Crystal record: CaGaIn (P63/mmc)

CaGaIn was derived from CaGaSn (P63/mmc) by replacing Sn by Pb, then replacing Pb by In.

Structure relaxed by PBEsol in the program GPAW. Relaxed separately: the machine-learned potential SevenNet-l3i5 and r2SCAN (VASP).

Computing times, on virtual CPUs of a shared Intel Xeon server
Method | k-points | One run
PBEsol (GPAW) | 8×8×2 | 5.4 min on 2 CPUs
r2SCAN (VASP) | 8×8×2 | not given
SevenNet-l3i5 | n/a | under 1 s on 1 CPU
One run is the wall time to compute the 12-atom cell from scratch, at fixed geometry with those k-points, plus any analysis of its bands, orbitals and charges, which differs between methods.

A machine-learned potential finds that this structure, once disturbed, distorts and gains at least 38 meV per atom. The density of states is a broadened average over interpolated bands, and can be 20% or more from the value at the Fermi level itself.

Hexagonal, P63/mmc (No. 194), with a = 4.692 Å, c = 14.733 Å
Ca 2a (0, 0, 0), 2b (0, 0, 1/4)
Ga 4f (1/3, 2/3, 0.1358)
In 4f (2/3, 1/3, 0.1205)

Property | Method and value
Formation energy (eV/atom) | PBEsol gives −0.446, SevenNet-l3i5 gives −0.424, r2SCAN gives −0.493
Volume per atom (Å³) | PBEsol gives 23.40, SevenNet-l3i5 gives 25.17, r2SCAN gives 24.88
Bulk modulus (GPa) | SevenNet-l3i5 gives 39
Density of states within 0.4 eV of E_F (states/eV per atom) | PBEsol gives 0.41, r2SCAN gives 0.40

It has no band gap in PBEsol, and the states at the Fermi level are mainly Ca d, Ga p and In p. rMS-RPBEl in the program VASP has no result, as its relaxation didn't settle in 14 steps.

At 0 K, SevenNet-l3i5 finds a vibration that is very soft or unstable.